Computed properties of Sc4Ru3In (P4/mmm)

The starting structure is a calculated one from the Alexandria database (agm006067925).

r2SCAN: meta-GGA DFT (our DFT code), gave the structure
HSE06: hybrid DFT (our DFT code), at the r2SCAN geometry
PBEsol: plane-wave DFT (our DFT code), relaxed for itself

Computing times, on virtual CPUs of a shared AMD EPYC server
Method | k-points | One run
r2SCAN (our DFT code) | 8×8×6 | 62 s on 1 CPU
PBEsol (our DFT code) | 8×8×6 | 40 s on 1 CPU
rMS-RPBEl (VASP) | 8×8×6 | not given
r2SCAN+rVV10 (VASP) | 8×8×6 | not given
HSE06 (our DFT code) | 7×7×5 | 69 s on 6 CPUs
HSE12s (our DFT code) | 7×7×5 | 59 s on 6 CPUs
PBEsol+DMFT (w2dynamics) | 8×8×6 | not given
One run is the wall time to compute the 8-atom cell from scratch, at fixed geometry with those k-points, plus any analysis of its bands, orbitals and charges, which differs between methods. DMFT's k-points and times are for primitive cells, which can have fewer atoms, and one run covers its bands and all the iterations of its loop.

The resistivity is only the part that phonons cause in a perfect, ordered crystal, by the Boltzmann equation with harmonic phonons and no thermal expansion. In tests, half of 74 compounds measured 1.1 to 2 times r2SCAN's value, or 1.2 to 2.1 times PBEsol's, in part from their defects. A quarter measured more, carbides often several times as much, and a few about a third less than was computed. The mean over directions is the inverse of the mean conductivity, and is near a polycrystal's value. HSE06 tends to make a metal's bands too wide and its moments too large, so a GGA is often nearer to measurement. The density of states is a broadened average over interpolated bands, and can be 20% or more from the value at the Fermi level itself.

The crystal is tetragonal, P4/mmm (No. 123), with a = 4.583 Å, c = 6.720 Å. Its sites are Sc 4i (0, 1/2, 0.229); Ru 1a (0, 0, 0), 1b (0, 0, 1/2), 1c (1/2, 1/2, 0); In 1d (1/2, 1/2, 1/2).

Property | Method and value
Formation energy (eV/atom) | r2SCAN gives −0.602, PBEsol gives −0.517
Volume per atom (Å³) | r2SCAN gives 17.65, PBEsol gives 17.17
Resistivity from phonons at 300 K (mean over directions), in μΩ cm | r2SCAN gives 14.4, PBEsol gives 13.5
Bulk modulus (GPa) | PBEsol gives 133
Density of states at E_F (states/eV per atom) | r2SCAN gives 0.53, HSE06 gives 0.44, PBEsol gives 0.56

It has no band gap in r2SCAN, and the states at the Fermi level are mainly Sc d and Ru d. It has none in HSE06 or HSE12s either. Dynamical mean-field theory (PBEsol+DMFT in w2dynamics; U = 4.7 eV and J = 0.62 eV on Ru d) describes the paramagnet at 600 K. Such results depend on U and J. The paramagnet is a Fermi liquid. It has a mass enhancement of 1.1 and no large unscreened d moment.

At 0 K, r2SCAN finds no imaginary vibration in a supercell of 144 atoms.